Relaxed structures: ZrNbTi6Si8

One point defect at a time was put into ZrNbTi6Si8: Ti vacancy (site 3 of 4); Ti vacancy (site 4 of 4). The perfect cell has 32 atoms. Its lattice was held, and the atoms relaxed.

ZrNbTi6Si8 (P2/m), relaxed in r2SCAN:
{"group": "P2/m", "cell": {"a": 7.279, "b": 4.332, "c": 8.452, "beta": 115.44}, "sites": [["Nb", "1e", 0.5, 0.5, 0], ["Si", "2m", 0.1344, 0, 0.245], ["Si", "2m", 0.3891, 0, 0.7546], ["Si", "2n", 0.1218, 0.5, 0.751], ["Si", "2n", 0.3705, 0.5, 0.2481], ["Ti", "1b", 0, 0.5, 0], ["Ti", "1g", 0.5, 0, 0.5], ["Ti", "2m", 0.244, 0, 0.9901], ["Ti", "2n", 0.2609, 0.5, 0.5032], ["Zr", "1c", 0, 0, 0.5]]}

ZrNbTi6Si8 (P2/m), relaxed in PBEsol:
{"group": "P2/m", "cell": {"a": 7.233, "b": 4.277, "c": 8.426, "beta": 115.36}, "sites": [["Nb", "1e", 0.5, 0.5, 0], ["Si", "2m", 0.1342, 0, 0.2453], ["Si", "2m", 0.389, 0, 0.7545], ["Si", "2n", 0.1213, 0.5, 0.7506], ["Si", "2n", 0.3702, 0.5, 0.2481], ["Ti", "1b", 0, 0.5, 0], ["Ti", "1g", 0.5, 0, 0.5], ["Ti", "2m", 0.2436, 0, 0.9901], ["Ti", "2n", 0.2613, 0.5, 0.5035], ["Zr", "1c", 0, 0, 0.5]]}

ZrNbTi6Si8 (P2/m), relaxed in r2SCAN+SOC:
{"group": "P2/m", "cell": {"a": 7.279, "b": 4.332, "c": 8.451, "beta": 115.45}, "sites": [["Nb", "1e", 0.5, 0.5, 0], ["Si", "2m", 0.1344, 0, 0.245], ["Si", "2m", 0.3891, 0, 0.7546], ["Si", "2n", 0.1218, 0.5, 0.751], ["Si", "2n", 0.3705, 0.5, 0.2481], ["Ti", "1b", 0, 0.5, 0], ["Ti", "1g", 0.5, 0, 0.5], ["Ti", "2m", 0.244, 0, 0.9901], ["Ti", "2n", 0.2609, 0.5, 0.5032], ["Zr", "1c", 0, 0, 0.5]]}

A neutral Ti vacancy (site 3 of 4) in ZrNbTi6Si8 (P2/m), 32-atom cell, relaxed in r2SCAN:
{"group": "C2/m", "cell": {"a": 14.558, "b": 8.663, "c": 8.452, "beta": 115.44}, "sites": [["Nb", "4i", 0.2453, 0, 0.9747], ["Si", "4i", 0.0488, 0, 0.7522], ["Si", "4i", 0.0695, 0.5, 0.7575], ["Si", "4i", 0.1795, 0.5, 0.2474], ["Si", "4i", 0.1856, 0, 0.249], ["Si", "8j", 0.068, 0.2383, 0.2471], ["Si", "8j", 0.1944, 0.2778, 0.7578], ["Ti", "2b", 0, 0.5, 0], ["Ti", "4f", 0.25, 0.25, 0.5], ["Ti", "4i", 0.123, 0.5, 0.4876], ["Ti", "4i", 0.138, 0, 0.5227], ["Ti", "8j", 0.12, 0.2374, 0.9885], ["Zr", "4h", 0, 0.2452, 0.5]]}

A neutral Ti vacancy (site 3 of 4) in ZrNbTi6Si8 (P2/m), 32-atom cell, relaxed in PBEsol:
{"group": "C2/m", "cell": {"a": 14.465, "b": 8.555, "c": 8.426, "beta": 115.36}, "sites": [["Nb", "4i", 0.2494, 0.5, 0.0148], ["Si", "4i", 0.053, 0, 0.7535], ["Si", "4i", 0.0654, 0.5, 0.7541], ["Si", "4i", 0.1806, 0.5, 0.2479], ["Si", "4i", 0.1853, 0, 0.2478], ["Si", "8j", 0.0677, 0.2469, 0.2475], ["Si", "8j", 0.1948, 0.2647, 0.7577], ["Ti", "2b", 0, 0.5, 0], ["Ti", "4f", 0.25, 0.25, 0.5], ["Ti", "4i", 0.1242, 0.5, 0.4928], ["Ti", "4i", 0.1377, 0, 0.5178], ["Ti", "8j", 0.1196, 0.2353, 0.9891], ["Zr", "4h", 0, 0.2427, 0.5]]}

A neutral Ti vacancy (site 3 of 4) in ZrNbTi6Si8 (P2/m), 32-atom cell, relaxed in r2SCAN+SOC:
{"group": "C2/m", "cell": {"a": 14.558, "b": 8.664, "c": 8.451, "beta": 115.45}, "sites": [["Nb", "4i", 0.2452, 0, 0.9746], ["Si", "4i", 0.0488, 0, 0.7522], ["Si", "4i", 0.0695, 0.5, 0.7575], ["Si", "4i", 0.1795, 0.5, 0.2474], ["Si", "4i", 0.1856, 0, 0.249], ["Si", "8j", 0.068, 0.2381, 0.2471], ["Si", "8j", 0.1944, 0.2779, 0.7577], ["Ti", "2b", 0, 0.5, 0], ["Ti", "4f", 0.25, 0.25, 0.5], ["Ti", "4i", 0.1231, 0.5, 0.4875], ["Ti", "4i", 0.138, 0, 0.5227], ["Ti", "8j", 0.12, 0.2375, 0.9885], ["Zr", "4h", 0, 0.2453, 0.5]]}

A neutral Ti vacancy (site 4 of 4) in ZrNbTi6Si8 (P2/m), 32-atom cell, relaxed in r2SCAN:
31
Lattice="-7.279 4.3315 0.0042 -7.279 -4.3315 0.0042 3.6354 0 7.63" pbc="T T T"
Ti -7.303 -2.264 0.014
Ti -7.303 1.824 0.014
Ti -5.436 -0.22 0.187
Si -7.537 -0.22 1.84
Si -3.47 -0.22 1.817
Si -5.484 -2.599 1.895
Si -9.082 -2.376 1.911
Si -10.839 -0.22 1.916
Si -0.027 -0.22 1.86
Si -9.082 1.936 1.911
Si -5.484 2.159 1.895
Zr -5.442 -0.22 3.624
Ti -3.575 -2.382 3.804
Ti -1.789 -0.22 3.769
Ti -3.575 1.943 3.804
Ti -7.352 -2.351 3.852
Ti -9.126 -0.22 3.891
Ti -7.352 1.911 3.852
Zr -5.491 4.112 3.975
Si -5.437 -2.136 5.732
Si -7.234 -0.22 5.749
Si -3.591 -0.22 5.737
Si -5.437 1.696 5.732
Si -1.853 -2.3 5.764
Si -10.828 -0.22 5.792
Si -0.168 -0.22 5.819
Si -1.853 1.861 5.764
Ti 1.845 -0.22 7.503
Ti -9.124 -0.22 7.624
Nb -7.262 1.844 7.622
Nb 0.017 2.048 7.618

A neutral Ti vacancy (site 4 of 4) in ZrNbTi6Si8 (P2/m), 32-atom cell, relaxed in PBEsol:
31
Lattice="-7.2326 4.2774 0.0036 -7.2326 -4.2774 0.0036 3.6129 0 7.6126" pbc="T T T"
Ti -7.263 -2.216 0.007
Ti -12.717 -0.217 0.036
Ti -7.263 1.782 0.007
Ti -5.376 -0.217 0.151
Si -7.44 -0.217 1.839
Si -3.469 -0.217 1.831
Si -5.456 -2.477 1.88
Si -9.018 -2.372 1.908
Si -10.753 -0.217 1.89
Si -0.054 -0.217 1.859
Si -9.018 1.938 1.908
Si -5.456 2.043 1.88
Zr -5.399 -0.217 3.669
Ti -3.548 -2.353 3.793
Ti -7.305 -2.308 3.845
Ti -1.774 -0.217 3.774
Ti -7.305 1.873 3.845
Ti -3.548 1.919 3.793
Ti -9.072 -0.217 3.866
Zr -5.456 4.06 3.903
Si -5.4 -2.222 5.712
Si -7.226 -0.217 5.749
Si -3.556 -0.217 5.731
Si -5.4 1.788 5.712
Si -1.839 -2.327 5.754
Si -10.779 -0.217 5.771
Si -0.129 -0.217 5.787
Si -1.839 1.893 5.754
Ti 1.825 -0.217 7.504
Nb -7.208 1.804 7.61
Nb 0.024 2.04 7.606

A neutral Ti vacancy (site 4 of 4) in ZrNbTi6Si8 (P2/m), 32-atom cell, relaxed in r2SCAN+SOC:
31
Lattice="-7.2791 4.3319 0.0042 -7.2791 -4.3319 0.0042 3.6355 0 7.6293" pbc="T T T"
Ti -7.301 -2.265 0.014
Ti -7.301 1.825 0.014
Ti -5.436 -0.22 0.186
Si -7.533 -0.22 1.84
Si -3.472 -0.22 1.818
Si -5.485 -2.594 1.895
Si -9.082 -2.374 1.911
Si -10.838 -0.22 1.915
Si -0.028 -0.22 1.859
Si -9.082 1.934 1.911
Si -5.485 2.155 1.895
Zr -5.441 -0.22 3.627
Ti -3.575 -2.383 3.803
Ti -1.789 -0.22 3.768
Ti -3.575 1.943 3.803
Ti -7.352 -2.35 3.852
Ti -9.126 -0.22 3.89
Ti -7.352 1.91 3.852
Zr -5.491 4.112 3.972
Si -5.436 -2.143 5.732
Si -7.237 -0.22 5.75
Si -3.589 -0.22 5.737
Si -5.436 1.703 5.732
Si -1.853 -2.301 5.763
Si -10.83 -0.22 5.791
Si -0.166 -0.22 5.818
Si -1.853 1.861 5.763
Ti 1.844 -0.22 7.503
Ti -9.125 -0.22 7.624
Nb -7.264 1.844 7.621
Nb 0.015 2.048 7.617
